Crystal record: AgZnSi (P-6m2)

AgZnSi was derived from CdZnSi (P-6m2; itself made from LiZnGe by substitution) by replacing Cd by Ag.

We optimised the atoms and lattice with plane-wave PBE in GPAW, keeping the symmetry. For comparison we relaxed it with the machine-learned potential PET-MAD-S 1.6.

Computing times, on virtual CPUs of a shared server
Method | k-points | One run
PBE (GPAW) | 9×9×3 | 1.7 min on 2 CPUs
rSCAN (VASP) | 9×9×3 | not given
PET-MAD-S 1.6 | n/a | under 1 s on 1 CPU
One run is the wall time to compute the 9-atom cell from scratch, at fixed geometry with those k-points, plus any analysis of its bands, orbitals and charges, which differs between methods.

The cell's proportions changed by 26% as it relaxed. A machine-learned potential finds that this structure, once disturbed, distorts and gains at least 64 meV per atom. The density of states is a broadened average over interpolated bands, and can be 20% or more from the value at the Fermi level itself.

data_AgZnSi
_symmetry_space_group_name_H-M 'P-6m2'
_symmetry_Int_Tables_number 187
_cell_length_a 4.304
_cell_length_b 4.304
_cell_length_c 9.586
_cell_angle_alpha 90
_cell_angle_beta 90
_cell_angle_gamma 120
loop_
_atom_site_label
_atom_site_fract_x
_atom_site_fract_y
_atom_site_fract_z
Si1 0.3333 0.6667 0.3712
Si2 0.6667 0.3333 0
Zn1 0.6667 0.3333 0.292
Zn2 0.3333 0.6667 0
Ag1 0 0 0.1634
Ag2 0 0 0.5

Property | PBE | PET-MAD-S 1.6
Formation energy (eV/atom) | 0.250 | 0.277
Volume per atom (Å³) | 17.09 | 16.41
Density of states at E_F (states/eV per atom) | 0.23 | n/a

It has no band gap in PBE.

At 0 K, PET-MAD-S 1.6 finds it unstable, with imaginary vibration at the zone centre (down to 30i cm⁻¹). In PBE it is unstable against its elements.